Relaxed structures: LaSbO4

Films of LaSbO4 with (001) faces were cut to different thicknesses. Each has the bulk's composition, and bare surfaces. Indices refer to the conventional cell of the ordered crystal (C2/c). The in-plane lattice was held at the bulk's, and all atoms relaxed.

LaSbO4 (C2/c), relaxed in r2SCAN+D4:
{"group": "C2/c", "cell": {"a": 7.185, "b": 11.303, "c": 5.097, "beta": 126.61}, "sites": [["La", "4e", 0, 0.1432, 0.75], ["O", "8f", 0.151, 0.2952, 0.1647], ["O", "8f", 0.2146, 0.4666, 0.7131], ["Sb", "4e", 0, 0.4126, 0.25]]}

The (001) surface of LaSbO4 (C2/c), 4.1 Å film, relaxed in HSE06:
12
Lattice="6.7195 -0.0186 0 -2.8679 6.0768 0 0 0 15.7561" pbc="T T F"
O 3.95 0.935 6.678
O 2.977 4.668 6.678
La -1.328 5.85 6.88
O 1.698 2.107 7.338
O -1.489 3.517 7.336
Sb 3.464 2.803 7.737
Sb 2.031 5.84 8.02
O -0.055 0.478 8.419
O 0.264 5.145 8.42
La 0.103 2.811 8.876
O 4.412 1.631 9.078
O 2.518 3.974 9.078

The (001) surface of LaSbO4 (C2/c), 4.1 Å film, relaxed in PBEsol:
12
Lattice="6.6882 0.0001 0 -2.8377 6.0563 0 0 0 15.7561" pbc="T T F"
O 3.913 0.933 6.669
O 3 4.679 6.669
La -1.308 5.834 6.879
O 1.66 2.117 7.301
O -1.436 3.495 7.301
Sb 3.456 2.806 7.702
Sb 2.037 5.834 8.054
O -0.018 0.467 8.456
O 0.241 5.145 8.455
La 0.112 2.806 8.877
O 4.418 1.65 9.088
O 2.493 3.961 9.087

The (001) surface of LaSbO4 (C2/c), 4.1 Å film, relaxed in r2SCAN:
12
Lattice="6.7201 -0.0064 0 -2.8571 6.0825 0 0 0 15.7561" pbc="T T F"
O 3.955 0.946 6.67
O 2.984 4.679 6.669
La -1.318 5.858 6.859
O 1.69 2.118 7.332
O -1.471 3.516 7.33
Sb 3.47 2.814 7.723
Sb 2.041 5.854 8.033
O -0.042 0.474 8.424
O 0.262 5.159 8.426
La 0.109 2.816 8.897
O 4.413 1.64 9.087
O 2.527 3.989 9.087

The (001) surface of LaSbO4 (C2/c), 4.1 Å film, relaxed in r2SCAN+D4:
12
Lattice="6.6954 0.0006 0 -2.8403 6.0631 0 0 0 15.7561" pbc="T T F"
O 3.943 0.95 6.669
O 2.975 4.668 6.668
La -1.307 5.841 6.851
O 1.679 2.119 7.328
O -1.455 3.5 7.327
Sb 3.46 2.81 7.716
Sb 2.04 5.841 8.04
O -0.035 0.468 8.428
O 0.259 5.15 8.429
La 0.111 2.809 8.905
O 4.397 1.637 9.088
O 2.524 3.982 9.088

The (001) surface of LaSbO4 (C2/c), 6.1 Å film, relaxed in HSE06:
18
Lattice="6.7195 -0.0186 0 -2.8679 6.0768 0 0 0 17.8009" pbc="T T F"
O 3.571 1.545 6.112
O 2.487 4.965 6.934
La -0.825 6.003 6.913
Sb 3.166 3.105 7.103
O -1.727 3.761 7.134
O 1.388 2.204 7.189
O 0.411 5.155 8.771
O -2.422 6.013 8.76
La -0.123 2.8 8.9
Sb 2.331 5.493 8.9
O 4.69 1.298 9.03
O 2.712 3.499 9.041
O 1.058 1.684 10.612
O -1.674 3.845 10.667
Sb -1.872 5.769 10.698
La 3.398 2.058 10.888
O 2.875 5.576 10.867
O -0.287 6.064 11.689

The (001) surface of LaSbO4 (C2/c), 6.1 Å film, relaxed in PBEsol:
18
Lattice="6.6882 0.0001 0 -2.8377 6.0563 0 0 0 17.8009" pbc="T T F"
O 3.595 1.499 6.135
O 2.468 4.959 6.926
La -0.809 5.97 6.901
Sb 3.169 3.076 7.124
O 1.372 2.183 7.166
O -1.685 3.743 7.154
O -2.402 6.042 8.732
O 0.369 5.162 8.785
La -0.099 2.784 8.9
Sb 2.311 5.504 8.9
O 4.634 1.351 9.016
O 2.662 3.487 9.069
O 1.069 1.707 10.635
O -1.64 3.813 10.646
Sb -1.815 5.757 10.676
La 3.402 2.075 10.9
O 2.871 5.593 10.875
O -0.206 6.041 11.666

The (001) surface of LaSbO4 (C2/c), 6.1 Å film, relaxed in r2SCAN:
18
Lattice="6.7201 -0.0064 0 -2.8571 6.0825 0 0 0 17.8009" pbc="T T F"
O 3.605 1.535 6.128
O 2.483 4.98 6.93
La -0.809 6.003 6.893
Sb 3.175 3.107 7.11
O -1.714 3.764 7.141
O 1.388 2.212 7.163
O 0.399 5.176 8.783
O -2.417 6.038 8.75
La -0.11 2.8 8.9
Sb 2.328 5.516 8.9
O 4.675 1.324 9.018
O 2.699 3.508 9.051
O 1.058 1.692 10.638
O -1.664 3.844 10.66
Sb -1.851 5.777 10.691
La 3.413 2.068 10.908
O 2.879 5.603 10.871
O -0.245 6.055 11.673

The (001) surface of LaSbO4 (C2/c), 6.1 Å film, relaxed in r2SCAN+D4:
18
Lattice="6.6954 0.0006 0 -2.8403 6.0631 0 0 0 17.8009" pbc="T T F"
O 3.601 1.537 6.118
O 2.463 4.967 6.932
La -0.79 5.983 6.888
Sb 3.17 3.098 7.114
O -1.699 3.754 7.141
O 1.387 2.201 7.166
O -2.403 6.02 8.747
O 0.391 5.168 8.798
La -0.105 2.791 8.9
Sb 2.321 5.506 8.9
O 4.649 1.333 9.003
O 2.691 3.503 9.054
O 1.063 1.691 10.635
O -1.654 3.826 10.66
Sb -1.834 5.758 10.687
La 3.41 2.058 10.913
O 2.869 5.606 10.869
O -0.237 6.03 11.683

The (001) surface of LaSbO4 (C2/c), 8.2 Å film, relaxed in HSE06:
24
Lattice="6.7195 -0.0186 0 -2.8679 6.0768 0 0 0 19.8456" pbc="T T F"
O 3.577 1.441 6.151
O 2.791 5 6.899
La -0.932 5.984 6.963
O 1.381 2.248 7.114
Sb 3.215 3.05 7.066
O -1.652 3.66 7.109
O 0.521 5.047 8.526
La -0.163 2.784 8.775
Sb 2.388 5.464 8.839
O 4.768 1.234 9.027
O 2.797 3.452 8.962
O -2.34 6.034 8.994
O -1.482 3.935 10.819
O 0.489 1.717 10.884
O 2.758 5.212 10.851
Sb -1.969 5.781 11.006
La 3.45 2.385 11.07
O 2.765 0.122 11.32
O 4.938 1.509 12.737
O 1.906 2.921 12.731
Sb 0.071 2.119 12.78
O 0.495 0.169 12.947
La 1.35 5.261 12.883
O -0.291 3.728 13.695

The (001) surface of LaSbO4 (C2/c), 8.2 Å film, relaxed in PBEsol:
24
Lattice="6.6882 0.0001 0 -2.8377 6.0563 0 0 0 19.8456" pbc="T T F"
O 3.578 1.349 6.225
O 2.818 5.012 6.898
La -0.992 5.943 6.942
O 1.33 2.251 7.045
Sb 3.194 3.009 7.077
O -1.628 3.609 7.112
O 0.474 5.066 8.509
La -0.139 2.782 8.787
Sb 2.357 5.476 8.837
O 2.705 3.427 8.973
O -2.316 6.039 8.984
O 4.723 1.284 9.08
O -1.438 3.884 10.766
O 0.58 1.74 10.873
O 2.764 5.184 10.862
Sb -1.91 5.748 11.009
La 3.424 2.385 11.059
O 2.812 0.101 11.336
O 4.913 1.558 12.734
Sb 0.091 2.159 12.768
O 1.955 2.916 12.8
O 0.468 0.155 12.948
La 1.44 5.281 12.903
O -0.292 3.819 13.621

The (001) surface of LaSbO4 (C2/c), 8.2 Å film, relaxed in r2SCAN:
24
Lattice="6.7201 -0.0064 0 -2.8571 6.0825 0 0 0 19.8456" pbc="T T F"
O 3.6 1.407 6.202
O 2.808 5.034 6.899
La -0.959 5.986 6.936
O 1.358 2.284 7.049
Sb 3.208 3.054 7.06
O -1.652 3.651 7.102
O 0.504 5.08 8.522
La -0.15 2.796 8.781
Sb 2.379 5.49 8.841
O 2.756 3.456 8.958
O -2.333 6.052 8.989
O 4.76 1.262 9.064
O -1.464 3.922 10.782
O 0.54 1.729 10.888
O 2.772 5.214 10.857
Sb -1.941 5.776 11.004
La 3.446 2.388 11.064
O 2.791 0.104 11.323
O 4.948 1.533 12.743
Sb 0.088 2.13 12.786
O 1.937 2.9 12.797
O 0.488 0.15 12.947
La 1.398 5.281 12.909
O -0.304 3.777 13.644

The (001) surface of LaSbO4 (C2/c), 8.2 Å film, relaxed in r2SCAN+D4:
24
Lattice="6.6954 0.0006 0 -2.8403 6.0631 0 0 0 19.8456" pbc="T T F"
O 3.596 1.395 6.216
O 2.801 5.027 6.904
La -0.959 5.965 6.929
O 1.349 2.282 7.038
Sb 3.197 3.044 7.065
O -1.641 3.635 7.104
O 0.496 5.075 8.527
La -0.143 2.79 8.786
Sb 2.37 5.482 8.845
O 2.736 3.446 8.958
O -2.319 6.035 8.989
O 4.737 1.272 9.072
O -1.448 3.901 10.773
O 0.553 1.727 10.887
O 2.768 5.202 10.856
Sb -1.921 5.754 11.001
La 3.432 2.384 11.059
O 2.793 0.098 11.319
O 4.93 1.539 12.741
Sb 0.092 2.129 12.781
O 1.94 2.891 12.808
O 0.488 0.147 12.941
La 1.408 5.272 12.917
O -0.307 3.779 13.63

The (001) surface of LaSbO4 (C2/c), 10.2 Å film, relaxed in HSE06:
30
Lattice="6.7195 -0.0186 0 -2.8679 6.0768 0 0 0 21.8904" pbc="T T F"
O 3.564 1.443 6.178
O 2.832 5.029 6.912
La -1.004 6.013 6.934
O 1.361 2.296 7.091
Sb 3.208 3.054 7.096
O -1.662 3.663 7.184
O 0.498 5.116 8.465
La -0.121 2.841 8.849
Sb 2.355 5.522 8.815
O 0.49 0.113 8.971
O 4.745 1.305 9.018
O 2.701 3.474 8.974
O -1.574 3.965 10.635
O 2.719 5.306 10.79
La 3.525 2.295 10.945
Sb -1.997 5.806 10.945
O 0.457 1.747 11.101
O 2.718 0.128 11.255
O 4.94 1.611 12.873
O 2.108 2.541 12.917
O -2.506 5.988 12.92
La 1.484 5.365 13.042
Sb 0.107 1.986 13.075
O -0.313 3.839 13.426
O 2.954 0.335 14.706
Sb 2.703 2.26 14.795
O 2.606 4.254 14.799
O 0.756 1.763 14.978
La -1.763 4.819 14.957
O 4.313 2.621 15.712

The (001) surface of LaSbO4 (C2/c), 10.2 Å film, relaxed in PBEsol:
30
Lattice="6.6882 0.0001 0 -2.8377 6.0563 0 0 0 21.8904" pbc="T T F"
O 3.565 1.357 6.21
O 2.853 5.02 6.902
La -1.036 5.965 6.916
O 1.333 2.274 7.058
Sb 3.206 2.999 7.108
O -1.623 3.612 7.178
O 0.459 5.111 8.459
Sb 2.332 5.522 8.801
La -0.101 2.824 8.857
O 0.488 0.136 8.957
O 4.692 1.344 9.016
O 2.645 3.45 8.986
O -1.533 3.927 10.615
O 2.711 5.292 10.795
La 3.501 2.309 10.945
Sb -1.961 5.782 10.945
O 0.465 1.759 11.095
O 2.738 0.125 11.276
O 4.88 1.64 12.874
O 2.105 2.6 12.905
O -2.498 5.959 12.933
La 1.506 5.352 13.034
Sb 0.095 2.004 13.09
O -0.327 3.875 13.432
O 2.985 0.339 14.712
Sb 2.751 2.283 14.783
O 2.613 4.287 14.833
O 0.771 1.745 14.989
La -1.734 4.866 14.974
O 4.39 2.655 15.681

The (001) surface of LaSbO4 (C2/c), 10.2 Å film, relaxed in r2SCAN:
30
Lattice="6.7201 -0.0064 0 -2.8571 6.0825 0 0 0 21.8904" pbc="T T F"
O 3.589 1.42 6.191
O 2.85 5.052 6.897
La -1.009 6.013 6.905
O 1.358 2.315 7.051
Sb 3.218 3.053 7.084
O -1.647 3.656 7.17
O 0.493 5.137 8.461
Sb 2.358 5.545 8.802
La -0.105 2.848 8.85
O 0.495 0.122 8.963
O 4.739 1.329 9.011
O 2.693 3.484 8.964
O -1.556 3.962 10.63
O 2.726 5.319 10.787
La 3.522 2.311 10.945
Sb -1.983 5.81 10.945
O 0.46 1.754 11.104
O 2.729 0.125 11.26
O 4.927 1.625 12.88
O 2.107 2.563 12.926
O -2.5 5.986 12.928
La 1.497 5.367 13.04
Sb 0.1 1.992 13.088
O -0.323 3.855 13.429
O 2.967 0.338 14.721
Sb 2.72 2.271 14.806
O 2.599 4.268 14.84
O 0.754 1.755 14.993
La -1.753 4.843 14.985
O 4.357 2.627 15.699

The (001) surface of LaSbO4 (C2/c), 10.2 Å film, relaxed in r2SCAN+D4:
30
Lattice="6.6954 0.0006 0 -2.8403 6.0631 0 0 0 21.8904" pbc="T T F"
O 3.585 1.408 6.199
O 2.845 5.041 6.902
La -1.006 5.99 6.901
O 1.352 2.309 7.05
Sb 3.212 3.04 7.091
O -1.632 3.639 7.173
O 0.487 5.129 8.469
Sb 2.351 5.535 8.803
La -0.098 2.84 8.859
O 0.494 0.122 8.965
O 4.716 1.337 9.012
O 2.68 3.476 8.968
O -1.54 3.945 10.631
O 2.72 5.307 10.786
La 3.507 2.311 10.945
Sb -1.967 5.791 10.945
O 0.46 1.752 11.104
O 2.726 0.125 11.26
O 4.901 1.629 12.878
O 2.101 2.565 12.923
O -2.485 5.967 12.925
La 1.498 5.35 13.032
Sb 0.096 1.99 13.087
O -0.326 3.85 13.422
O 2.964 0.338 14.717
Sb 2.721 2.269 14.799
O 2.594 4.262 14.841
O 0.754 1.752 14.988
La -1.74 4.836 14.99
O 4.358 2.623 15.692
